Relaxed structures: In4P3Sb

In In4P3Sb, one P atom in 12 (site 1 of 2) was replaced by As or Se. All runs used one cell of 32 atoms, in which the atoms and the lattice relaxed.

In4P3Sb (Pmm2), relaxed in HISS:
{"group": "Pmm2", "cell": {"a": 4.252, "b": 8.521, "c": 6.016}, "sites": [["In", "1c", 0.5, 0, 0.5116], ["In", "1d", 0.5, 0.5, 0.4621], ["In", "2g", 0, 0.2325, 0.0121], ["P", "1a", 0, 0, 0.7501], ["P", "2h", 0.5, 0.239, 0.2506], ["Sb", "1b", 0, 0.5, 0.7508]]}

As substituting for P (site 1 of 2) in In4P3Sb (Pmm2), 1 in 12, relaxed in r2SCAN:
32
Lattice="-8.5895 0.0004 6.0707 8.5895 0.0004 6.0707 0 8.6062 6.0713" pbc="T T T"
In -2.15 0.006 3.1
P -0.007 0.011 4.543
P 4.302 0.011 4.543
P -4.287 0.008 4.561
Sb -0.01 4.3 4.567
In -0.003 1.999 6.149
In 4.297 1.999 6.149
In 0.01 6.609 6.144
In -4.289 2.002 6.151
P -6.442 2.031 7.589
P -2.146 2.058 7.592
P 2.147 2.069 7.591
P 6.441 2.058 7.592
P 2.147 6.549 7.592
P -2.129 6.552 7.593
In -6.442 4.242 8.907
In -2.147 4.302 8.871
In 2.147 4.31 8.874
In 6.442 4.302 8.871
In -2.145 0.007 9.171
In 2.147 0.048 9.21
In 2.147 8.594 9.18
P -0.008 0.009 10.632
Sb -4.285 4.3 10.638
Sb -0.004 4.296 10.622
Sb 4.299 4.296 10.622
In -0.006 2.002 12.222
In -4.305 6.61 12.215
In -0.053 6.609 12.183
In 4.348 6.609 12.183
As 2.147 6.546 13.664
P -2.166 6.552 13.664

As substituting for P (site 1 of 2) in In4P3Sb (Pmm2), 1 in 12, relaxed in PBEsol:
32
Lattice="-8.5368 0.0005 6.0494 8.5368 0.0005 6.0494 0 8.5666 6.0501" pbc="T T T"
In -2.137 0.007 3.09
P -4.26 0.009 4.545
P -0.007 0.011 4.526
P 4.276 0.011 4.526
Sb -0.011 4.281 4.555
In -4.262 1.99 6.131
In -0.003 1.987 6.128
In 4.271 1.987 6.128
In 0.01 6.582 6.123
P -6.403 2.018 7.563
P -2.132 2.048 7.567
P 6.401 2.048 7.567
P 2.134 2.059 7.565
P -2.115 6.523 7.568
P 2.134 6.519 7.567
In -2.134 4.283 8.832
In 2.134 4.29 8.836
In 6.402 4.283 8.832
In -6.403 4.218 8.871
In -2.131 0.007 9.139
In 2.134 8.553 9.149
In 2.134 0.049 9.18
P -0.008 0.009 10.594
Sb -4.257 4.281 10.605
Sb -0.004 4.276 10.588
Sb 4.272 4.276 10.588
In -0.055 6.582 12.14
In 4.324 6.582 12.14
In -0.006 1.99 12.181
In -4.279 6.583 12.173
P -2.154 6.523 13.618
As 2.134 6.516 13.618

As substituting for P (site 1 of 2) in In4P3Sb (Pmm2), 1 in 12, relaxed in r2SCAN+rVV10:
32
Lattice="-8.5542 0.0004 6.0453 8.5542 0.0004 6.0453 0 8.5715 6.046" pbc="T T T"
In -2.141 0.006 3.089
P -4.269 0.008 4.541
P -0.007 0.011 4.523
P 4.284 0.011 4.523
Sb -0.01 4.283 4.549
In -4.271 1.993 6.127
In -0.003 1.99 6.124
In 4.28 1.99 6.124
In 0.01 6.583 6.119
P -6.416 2.02 7.557
P -2.137 2.048 7.561
P 6.414 2.048 7.561
P 2.139 2.059 7.559
P -2.12 6.527 7.562
P 2.139 6.524 7.561
In -2.139 4.285 8.831
In 2.139 4.293 8.834
In 6.416 4.285 8.831
In -6.416 4.225 8.867
In -2.136 0.007 9.134
In 2.139 8.558 9.144
In 2.139 0.048 9.173
P -0.008 0.009 10.587
Sb -4.267 4.283 10.594
Sb -0.004 4.279 10.578
Sb 4.281 4.279 10.578
In -0.053 6.583 12.133
In 4.33 6.583 12.133
In -0.006 1.994 12.172
In -4.287 6.583 12.164
P -2.158 6.527 13.608
As 2.139 6.522 13.607

As substituting for P (site 1 of 2) in In4P3Sb (Pmm2), 1 in 12, relaxed in HSE06:
32
Lattice="-8.5793 0.0004 6.0662 8.5793 0.0004 6.0662 0 8.5968 6.0668" pbc="T T T"
In -2.148 0.007 3.097
P -0.007 0.011 4.541
P 4.297 0.011 4.541
P -4.282 0.008 4.559
Sb -0.01 4.295 4.564
In -4.284 2.001 6.147
In -0.003 1.998 6.144
In 4.292 1.998 6.144
In 0.01 6.601 6.139
P -6.434 2.03 7.583
P -2.143 2.057 7.586
P 2.145 2.069 7.586
P 6.433 2.057 7.586
P -2.126 6.543 7.588
P 2.145 6.54 7.587
In -6.434 4.236 8.903
In -2.145 4.297 8.866
In 2.145 4.305 8.87
In 6.435 4.297 8.866
In -2.142 0.007 9.163
In 2.145 0.049 9.203
In 2.145 8.584 9.172
P -0.008 0.009 10.625
Sb -4.279 4.295 10.63
Sb -0.004 4.291 10.614
Sb 4.294 4.291 10.614
In -0.006 2.001 12.213
In -4.3 6.601 12.205
In -0.054 6.6 12.173
In 4.344 6.6 12.173
P -2.164 6.544 13.654
As 2.145 6.538 13.653

As substituting for P (site 1 of 2) in In4P3Sb (Pmm2), 1 in 12, relaxed in HISS:
32
Lattice="-8.5211 0.0003 6.0275 8.5211 0.0003 6.0275 0 8.5389 6.028" pbc="T T T"
In -2.133 0.006 3.078
P -4.253 0.008 4.531
P -0.007 0.01 4.512
P 4.268 0.01 4.512
Sb -0.01 4.266 4.534
In -4.255 1.988 6.107
In -0.003 1.984 6.105
In 4.263 1.984 6.105
In 0.01 6.556 6.1
P -6.391 2.017 7.535
P -2.129 2.043 7.538
P 6.389 2.043 7.538
P 2.13 2.055 7.538
P -2.112 6.5 7.539
P 2.13 6.497 7.538
In -6.391 4.209 8.845
In -2.131 4.269 8.808
In 2.13 4.277 8.813
In 6.391 4.269 8.808
In -2.127 0.007 9.106
In 2.13 0.048 9.144
In 2.13 8.526 9.114
Sb -0.005 4.262 10.545
Sb 4.265 4.262 10.545
P -0.007 0.008 10.558
Sb -4.25 4.266 10.561
In -0.006 1.988 12.135
In -4.27 6.556 12.128
In -0.053 6.555 12.096
In 4.314 6.555 12.096
P -2.149 6.5 13.567
As 2.13 6.494 13.566

Se substituting for P (site 1 of 2) in In4P3Sb (Pmm2), 1 in 12, relaxed in r2SCAN:
32
Lattice="-8.6232 0.0012 6.0697 8.6232 0.0012 6.0697 0 8.6734 6.0714" pbc="T T T"
In -2.153 0.018 3.094
P -4.298 0.005 4.558
P -0.002 0.018 4.552
P 4.314 0.018 4.552
Sb -0.029 4.345 4.568
In -0.011 2.022 6.147
In 4.323 2.022 6.147
In 0.022 6.666 6.145
In -4.297 2.005 6.158
P -6.467 2.017 7.577
P -2.152 2.077 7.594
P 2.156 2.107 7.572
P 6.464 2.077 7.594
P -2.117 6.604 7.612
P 2.156 6.603 7.593
In -6.467 4.185 8.949
In -2.142 4.331 8.864
In 6.454 4.331 8.864
In 2.156 4.358 8.859
In -2.159 0.019 9.164
In 2.156 0.147 9.242
In 2.156 8.645 9.18
P -0.014 0.006 10.628
Sb -4.283 4.346 10.637
Sb 0.01 4.313 10.628
Sb 4.302 4.313 10.628
In -0.146 6.653 12.135
In 4.458 6.653 12.135
In -0.015 2.006 12.227
In -4.333 6.667 12.215
P -2.195 6.605 13.681
Se 2.156 6.607 13.662

Se substituting for P (site 1 of 2) in In4P3Sb (Pmm2), 1 in 12, relaxed in PBEsol:
32
Lattice="-8.5782 0.0013 6.0401 8.5782 0.0013 6.0401 0 8.6242 6.042" pbc="T T T"
In -2.141 0.018 3.081
P -4.274 0.004 4.534
P -0.001 0.02 4.527
P 4.29 0.02 4.527
Sb -0.033 4.321 4.548
In -4.275 1.991 6.128
In -0.012 2.01 6.117
In 4.301 2.01 6.117
In 0.021 6.631 6.117
P -6.434 2.007 7.539
P 2.145 2.095 7.533
P -2.141 2.065 7.557
P 6.43 2.065 7.557
P -2.105 6.567 7.576
P 2.145 6.567 7.556
In -2.129 4.307 8.818
In 2.145 4.332 8.812
In 6.418 4.307 8.818
In -6.434 4.163 8.908
In -2.149 0.019 9.121
In 2.145 8.597 9.136
In 2.145 0.144 9.196
P -0.015 0.006 10.574
Sb -4.256 4.323 10.588
Sb 0.011 4.287 10.576
Sb 4.278 4.287 10.576
In -0.143 6.617 12.078
In 4.432 6.617 12.078
In -0.014 1.992 12.169
In -4.31 6.632 12.157
P -2.184 6.569 13.616
Se 2.145 6.566 13.597

Se substituting for P (site 1 of 2) in In4P3Sb (Pmm2), 1 in 12, relaxed in r2SCAN+rVV10:
32
Lattice="-8.5874 0.001 6.0412 8.5874 0.001 6.0412 0 8.6396 6.0427" pbc="T T T"
In -2.143 0.018 3.081
P -4.279 0.004 4.534
P -0.002 0.018 4.53
P 4.295 0.018 4.53
Sb -0.028 4.329 4.546
In -4.279 1.995 6.129
In -0.012 2.015 6.117
In 4.305 2.015 6.117
In 0.022 6.64 6.116
P -6.441 2.005 7.541
P 2.147 2.099 7.535
P -2.143 2.068 7.559
P 6.437 2.068 7.559
P -2.107 6.579 7.578
P 2.147 6.58 7.558
In -2.132 4.314 8.821
In 2.147 4.341 8.813
In 6.425 4.314 8.821
In -6.441 4.17 8.899
In -2.151 0.019 9.123
In 2.147 8.611 9.139
In 2.147 0.147 9.198
P -0.014 0.005 10.575
Sb -4.266 4.33 10.587
Sb 0.012 4.296 10.58
Sb 4.282 4.296 10.58
In -0.145 6.627 12.081
In 4.439 6.627 12.081
In -0.015 1.996 12.17
In -4.315 6.641 12.157
P -2.187 6.58 13.619
Se 2.147 6.584 13.598

Se substituting for P (site 1 of 2) in In4P3Sb (Pmm2), 1 in 12, relaxed in HSE06:
32
Lattice="-8.6217 0.0008 6.069 8.6217 0.0008 6.069 0 8.6574 6.0701" pbc="T T T"
In -2.153 0.019 3.093
P -4.298 0.004 4.558
P -0.002 0.017 4.551
P 4.313 0.017 4.551
Sb -0.029 4.337 4.565
In -0.012 2.019 6.148
In 4.323 2.019 6.148
In 0.021 6.653 6.147
In -4.297 2.002 6.159
P -6.466 2.019 7.575
P -2.153 2.074 7.592
P 2.155 2.1 7.57
P 6.463 2.074 7.592
P -2.119 6.591 7.609
P 2.155 6.589 7.59
In -2.141 4.323 8.865
In 2.155 4.347 8.858
In 6.452 4.323 8.865
In -6.466 4.178 8.952
In -2.158 0.019 9.162
In 2.155 0.145 9.242
In 2.155 8.63 9.175
P -0.012 0.004 10.627
Sb -4.282 4.338 10.634
Sb 0.011 4.305 10.623
Sb 4.3 4.305 10.623
In -0.146 6.64 12.134
In 4.457 6.64 12.134
In -0.014 2.003 12.228
In -4.332 6.654 12.216
P -2.192 6.592 13.678
Se 2.155 6.592 13.658
